Relaxed structures: NbW2MoS8

One point defect at a time was put into NbW2MoS8: S vacancy (site 5 of 8); S vacancy (site 7 of 8). The perfect cell has 36 atoms. Its lattice was held, and the atoms relaxed.

NbW2MoS8 (P3m1), relaxed in r2SCAN+D3(BJ) (VASP):
{"group": "P3m1", "cell": {"a": 3.208, "c": 24.567}, "sites": [["Mo", "1b", "1/3", "2/3", 0.125], ["Nb", "1c", "2/3", "1/3", 0.3745], ["S", "1b", "1/3", "2/3", 0.3098], ["S", "1b", "1/3", "2/3", 0.4393], ["S", "1b", "1/3", "2/3", 0.8124], ["S", "1b", "1/3", "2/3", 0.9384], ["S", "1c", "2/3", "1/3", 0.0624], ["S", "1c", "2/3", "1/3", 0.1878], ["S", "1c", "2/3", "1/3", 0.562], ["S", "1c", "2/3", "1/3", 0.6879], ["W", "1b", "1/3", "2/3", 0.625], ["W", "1c", "2/3", "1/3", 0.8754]]}

NbW2MoS8 (P3m1), relaxed in rev-vdW-DF2 (Quantum ESPRESSO):
{"group": "P3m1", "cell": {"a": 3.208, "c": 24.596}, "sites": [["Mo", "1b", "1/3", "2/3", 0.8748], ["Nb", "1c", "2/3", "1/3", 0.6254], ["S", "1b", "1/3", "2/3", 0.061], ["S", "1b", "1/3", "2/3", 0.1882], ["S", "1b", "1/3", "2/3", 0.56], ["S", "1b", "1/3", "2/3", 0.6908], ["S", "1c", "2/3", "1/3", 0.3115], ["S", "1c", "2/3", "1/3", 0.4387], ["S", "1c", "2/3", "1/3", 0.8116], ["S", "1c", "2/3", "1/3", 0.938], ["W", "1b", "1/3", "2/3", 0.3751], ["W", "1c", "2/3", "1/3", 0.1247]]}

A neutral S vacancy (site 5 of 8) in NbW2MoS8 (P3m1), 36-atom cell, relaxed in r2SCAN+D3(BJ) (VASP):
{"group": "P31m", "cell": {"a": 5.556, "c": 24.567}, "sites": [["Mo", "3c", 0, 0.3376, 0.8741], ["Nb", "1a", 0, 0, 0.6261], ["Nb", "2b", "1/3", "2/3", 0.6259], ["S", "1a", 0, 0, 0.3124], ["S", "1a", 0, 0, 0.4384], ["S", "1a", 0, 0, 0.9334], ["S", "2b", "1/3", "2/3", 0.3124], ["S", "2b", "1/3", "2/3", 0.4384], ["S", "2b", "1/3", "2/3", 0.8115], ["S", "2b", "1/3", "2/3", 0.9375], ["S", "3c", 0, 0.333, 0.0617], ["S", "3c", 0, 0.3333, 0.5613], ["S", "3c", 0, 0.3334, 0.6908], ["S", "3c", 0, 0.3334, 0.1876], ["W", "1a", 0, 0, 0.1247], ["W", "2b", "1/3", "2/3", 0.1246], ["W", "3c", 0, 0.3333, 0.3754]]}

A neutral S vacancy (site 5 of 8) in NbW2MoS8 (P3m1), 36-atom cell, relaxed in rev-vdW-DF2 (Quantum ESPRESSO):
{"group": "P31m", "cell": {"a": 5.556, "c": 24.596}, "sites": [["Mo", "3c", 0, 0.6621, 0.1258], ["Nb", "1a", 0, 0, 0.3738], ["Nb", "2b", "1/3", "2/3", 0.3741], ["S", "1a", 0, 0, 0.066], ["S", "1a", 0, 0, 0.5608], ["S", "1a", 0, 0, 0.688], ["S", "2b", "1/3", "2/3", 0.062], ["S", "2b", "1/3", "2/3", 0.189], ["S", "2b", "1/3", "2/3", 0.5608], ["S", "2b", "1/3", "2/3", 0.688], ["S", "3c", 0, 0.6664, 0.3085], ["S", "3c", 0, 0.6665, 0.8121], ["S", "3c", 0, 0.6668, 0.4393], ["S", "3c", 0, 0.667, 0.9393], ["W", "1a", 0, 0, 0.8756], ["W", "2b", "1/3", "2/3", 0.8757], ["W", "3c", 0, 0.6667, 0.6244]]}

A neutral S vacancy (site 7 of 8) in NbW2MoS8 (P3m1), 36-atom cell, relaxed in r2SCAN+D3(BJ) (VASP):
{"group": "P31m", "cell": {"a": 5.556, "c": 24.567}, "sites": [["Mo", "3c", 0, 0.3365, 0.8753], ["Nb", "1a", 0, 0, 0.6255], ["Nb", "2b", "1/3", "2/3", 0.6257], ["S", "1a", 0, 0, 0.3119], ["S", "1a", 0, 0, 0.4378], ["S", "1a", 0, 0, 0.8158], ["S", "2b", "1/3", "2/3", 0.3119], ["S", "2b", "1/3", "2/3", 0.4378], ["S", "2b", "1/3", "2/3", 0.812], ["S", "2b", "1/3", "2/3", 0.9379], ["S", "3c", 0, 0.333, 0.6904], ["S", "3c", 0, 0.3331, 0.061], ["S", "3c", 0, 0.3334, 0.1871], ["S", "3c", 0, 0.3335, 0.5608], ["W", "1a", 0, 0, 0.1241], ["W", "2b", "1/3", "2/3", 0.124], ["W", "3c", 0, "1/3", 0.3748]]}

A neutral S vacancy (site 7 of 8) in NbW2MoS8 (P3m1), 36-atom cell, relaxed in rev-vdW-DF2 (Quantum ESPRESSO):
{"group": "P31m", "cell": {"a": 5.556, "c": 24.596}, "sites": [["Mo", "3c", 0, 0.6631, 0.1251], ["Nb", "1a", 0, 0, 0.3745], ["Nb", "2b", "1/3", "2/3", 0.3742], ["S", "1a", 0, 0, 0.1852], ["S", "1a", 0, 0, 0.5612], ["S", "1a", 0, 0, 0.6884], ["S", "2b", "1/3", "2/3", 0.062], ["S", "2b", "1/3", "2/3", 0.1889], ["S", "2b", "1/3", "2/3", 0.5612], ["S", "2b", "1/3", "2/3", 0.6884], ["S", "3c", 0, 0.6665, 0.4398], ["S", "3c", 0, 0.6667, 0.8123], ["S", "3c", 0, 0.6668, 0.9395], ["S", "3c", 0, 0.6671, 0.3089], ["W", "1a", 0, 0, 0.8759], ["W", "2b", "1/3", "2/3", 0.8759], ["W", "3c", 0, "2/3", 0.6248]]}
